Relaxed structures: CsI

In CsI, every I atom was replaced by F or Br. Each began in the structure of CsI, and the atoms and the lattice relaxed within its symmetry.

CsI (Fm-3m), relaxed in PBEsol (VASP):
{"group": "Fm-3m", "cell": {"a": 7.646}, "sites": [["Cs", "4a", 0, 0, 0], ["I", "4b", 0, 0, 0.5]]}

CsI (Fm-3m), relaxed in LDA (Quantum ESPRESSO):
{"group": "Fm-3m", "cell": {"a": 7.448}, "sites": [["Cs", "4a", 0, 0, 0], ["I", "4b", 0, 0, 0.5]]}

CsBr (Fm-3m), relaxed in PBEsol (VASP):
{"group": "Fm-3m", "cell": {"a": 7.2}, "sites": [["Br", "4b", 0, 0, 0.5], ["Cs", "4a", 0, 0, 0]]}

CsBr (Fm-3m), relaxed in LDA (Quantum ESPRESSO):
{"group": "Fm-3m", "cell": {"a": 7.014}, "sites": [["Br", "4b", 0, 0, 0.5], ["Cs", "4a", 0, 0, 0]]}

CsBr (Fm-3m), held on the lattice of CsI, relaxed in PBEsol (VASP):
{"group": "Fm-3m", "cell": {"a": 7.645}, "sites": [["Br", "4b", 0, 0, 0.5], ["Cs", "4a", 0, 0, 0]]}

CsBr (Fm-3m), held on the lattice of CsI, relaxed in LDA (CP2K):
{"group": "Fm-3m", "cell": {"a": 7.489}, "sites": [["Br", "4b", 0, 0, 0.5], ["Cs", "4a", 0, 0, 0]]}
